Relaxed structures: Ga6NP5

Biaxial strain was applied to Ga6NP5 in the (0001) plane. Positive strain is tensile. Indices refer to the conventional cell of the ordered crystal (P3m1). On the cubic axes of the simpler crystal in which N and P aren't told apart, (0001) is of the type {111}. The atoms and the rest of the lattice relaxed, so that the only stress is the imposed one.

Ga6NP5 (P3m1), -1% biaxial strain in the (0001) plane, relaxed in r2SCAN (VASP):
{"group": "P3m1", "cell": {"a": 3.722, "c": 18.461}, "sites": [["Ga", "1a", 0, 0, 0.5171], ["Ga", "1a", 0, 0, 0.9974], ["Ga", "1b", "1/3", "2/3", 0.1705], ["Ga", "1b", "1/3", "2/3", 0.6514], ["Ga", "1c", "2/3", "1/3", 0.3434], ["Ga", "1c", "2/3", "1/3", 0.8243], ["N", "1a", 0, 0, 0.6232], ["P", "1a", 0, 0, 0.1245], ["P", "1b", "1/3", "2/3", 0.2975], ["P", "1b", "1/3", "2/3", 0.7789], ["P", "1c", "2/3", "1/3", 0.4703], ["P", "1c", "2/3", "1/3", 0.9515]]}

Ga6NP5 (P3m1), -1% biaxial strain in the (0001) plane, relaxed in PBEsol (Quantum ESPRESSO):
{"group": "P3m1", "cell": {"a": 3.711, "c": 18.431}, "sites": [["Ga", "1a", 0, 0, 0.5174], ["Ga", "1a", 0, 0, 0.9973], ["Ga", "1b", "1/3", "2/3", 0.1705], ["Ga", "1b", "1/3", "2/3", 0.6512], ["Ga", "1c", "2/3", "1/3", 0.3437], ["Ga", "1c", "2/3", "1/3", 0.8242], ["N", "1a", 0, 0, 0.6235], ["P", "1a", 0, 0, 0.1243], ["P", "1b", "1/3", "2/3", 0.2974], ["P", "1b", "1/3", "2/3", 0.7787], ["P", "1c", "2/3", "1/3", 0.4704], ["P", "1c", "2/3", "1/3", 0.9513]]}

Ga6NP5 (P3m1), -0.5% biaxial strain in the (0001) plane, relaxed in r2SCAN (VASP):
{"group": "P3m1", "cell": {"a": 3.741, "c": 18.42}, "sites": [["Ga", "1a", 0, 0, 0.5169], ["Ga", "1a", 0, 0, 0.9973], ["Ga", "1b", "1/3", "2/3", 0.1702], ["Ga", "1b", "1/3", "2/3", 0.6514], ["Ga", "1c", "2/3", "1/3", 0.3431], ["Ga", "1c", "2/3", "1/3", 0.8242], ["N", "1a", 0, 0, 0.6232], ["P", "1a", 0, 0, 0.1247], ["P", "1b", "1/3", "2/3", 0.2976], ["P", "1b", "1/3", "2/3", 0.7792], ["P", "1c", "2/3", "1/3", 0.4704], ["P", "1c", "2/3", "1/3", 0.9518]]}

Ga6NP5 (P3m1), -0.5% biaxial strain in the (0001) plane, relaxed in PBEsol (Quantum ESPRESSO):
{"group": "P3m1", "cell": {"a": 3.73, "c": 18.387}, "sites": [["Ga", "1a", 0, 0, 0.5172], ["Ga", "1a", 0, 0, 0.9971], ["Ga", "1b", "1/3", "2/3", 0.1703], ["Ga", "1b", "1/3", "2/3", 0.6511], ["Ga", "1c", "2/3", "1/3", 0.3434], ["Ga", "1c", "2/3", "1/3", 0.8241], ["N", "1a", 0, 0, 0.6236], ["P", "1a", 0, 0, 0.1245], ["P", "1b", "1/3", "2/3", 0.2976], ["P", "1b", "1/3", "2/3", 0.779], ["P", "1c", "2/3", "1/3", 0.4705], ["P", "1c", "2/3", "1/3", 0.9515]]}

Ga6NP5 (P3m1), +0.5% biaxial strain in the (0001) plane, relaxed in r2SCAN (VASP):
{"group": "P3m1", "cell": {"a": 3.779, "c": 18.335}, "sites": [["Ga", "1a", 0, 0, 0.5165], ["Ga", "1a", 0, 0, 0.9969], ["Ga", "1b", "1/3", "2/3", 0.1697], ["Ga", "1b", "1/3", "2/3", 0.6514], ["Ga", "1c", "2/3", "1/3", 0.3427], ["Ga", "1c", "2/3", "1/3", 0.8239], ["N", "1a", 0, 0, 0.6234], ["P", "1a", 0, 0, 0.125], ["P", "1b", "1/3", "2/3", 0.2979], ["P", "1b", "1/3", "2/3", 0.7797], ["P", "1c", "2/3", "1/3", 0.4708], ["P", "1c", "2/3", "1/3", 0.9522]]}

Ga6NP5 (P3m1), +0.5% biaxial strain in the (0001) plane, relaxed in PBEsol (Quantum ESPRESSO):
{"group": "P3m1", "cell": {"a": 3.767, "c": 18.3}, "sites": [["Ga", "1a", 0, 0, 0.5169], ["Ga", "1a", 0, 0, 0.9968], ["Ga", "1b", "1/3", "2/3", 0.1699], ["Ga", "1b", "1/3", "2/3", 0.651], ["Ga", "1c", "2/3", "1/3", 0.343], ["Ga", "1c", "2/3", "1/3", 0.8237], ["N", "1a", 0, 0, 0.6237], ["P", "1a", 0, 0, 0.1249], ["P", "1b", "1/3", "2/3", 0.2979], ["P", "1b", "1/3", "2/3", 0.7795], ["P", "1c", "2/3", "1/3", 0.4709], ["P", "1c", "2/3", "1/3", 0.9519]]}

Ga6NP5 (P3m1), +1% biaxial strain in the (0001) plane, relaxed in r2SCAN (VASP):
{"group": "P3m1", "cell": {"a": 3.797, "c": 18.295}, "sites": [["Ga", "1a", 0, 0, 0.5164], ["Ga", "1a", 0, 0, 0.9966], ["Ga", "1b", "1/3", "2/3", 0.1695], ["Ga", "1b", "1/3", "2/3", 0.6514], ["Ga", "1c", "2/3", "1/3", 0.3425], ["Ga", "1c", "2/3", "1/3", 0.8237], ["N", "1a", 0, 0, 0.6235], ["P", "1a", 0, 0, 0.1251], ["P", "1b", "1/3", "2/3", 0.298], ["P", "1b", "1/3", "2/3", 0.78], ["P", "1c", "2/3", "1/3", 0.471], ["P", "1c", "2/3", "1/3", 0.9523]]}

Ga6NP5 (P3m1), +1% biaxial strain in the (0001) plane, relaxed in PBEsol (Quantum ESPRESSO):
{"group": "P3m1", "cell": {"a": 3.786, "c": 18.258}, "sites": [["Ga", "1a", 0, 0, 0.5167], ["Ga", "1a", 0, 0, 0.9966], ["Ga", "1b", "1/3", "2/3", 0.1697], ["Ga", "1b", "1/3", "2/3", 0.6509], ["Ga", "1c", "2/3", "1/3", 0.3428], ["Ga", "1c", "2/3", "1/3", 0.8235], ["N", "1a", 0, 0, 0.6237], ["P", "1a", 0, 0, 0.1251], ["P", "1b", "1/3", "2/3", 0.2981], ["P", "1b", "1/3", "2/3", 0.7798], ["P", "1c", "2/3", "1/3", 0.471], ["P", "1c", "2/3", "1/3", 0.9521]]}

Ga6NP5 (P3m1), +1% biaxial strain in the (0001) plane, other dimensions held, relaxed in r2SCAN (VASP):
{"group": "P3m1", "cell": {"a": 3.797, "c": 18.378}, "sites": [["Ga", "1a", 0, 0, 0.5165], ["Ga", "1a", 0, 0, 0.9968], ["Ga", "1b", "1/3", "2/3", 0.1696], ["Ga", "1b", "1/3", "2/3", 0.6514], ["Ga", "1c", "2/3", "1/3", 0.3426], ["Ga", "1c", "2/3", "1/3", 0.8239], ["N", "1a", 0, 0, 0.6232], ["P", "1a", 0, 0, 0.1251], ["P", "1b", "1/3", "2/3", 0.2979], ["P", "1b", "1/3", "2/3", 0.7799], ["P", "1c", "2/3", "1/3", 0.4708], ["P", "1c", "2/3", "1/3", 0.9523]]}

Ga6NP5 (P3m1), +1% biaxial strain in the (0001) plane, other dimensions held, relaxed in PBEsol (Quantum ESPRESSO):
{"group": "P3m1", "cell": {"a": 3.786, "c": 18.343}, "sites": [["Ga", "1a", 0, 0, 0.5168], ["Ga", "1a", 0, 0, 0.9966], ["Ga", "1b", "1/3", "2/3", 0.1697], ["Ga", "1b", "1/3", "2/3", 0.6511], ["Ga", "1c", "2/3", "1/3", 0.3429], ["Ga", "1c", "2/3", "1/3", 0.8237], ["N", "1a", 0, 0, 0.6235], ["P", "1a", 0, 0, 0.1249], ["P", "1b", "1/3", "2/3", 0.298], ["P", "1b", "1/3", "2/3", 0.7797], ["P", "1c", "2/3", "1/3", 0.471], ["P", "1c", "2/3", "1/3", 0.952]]}
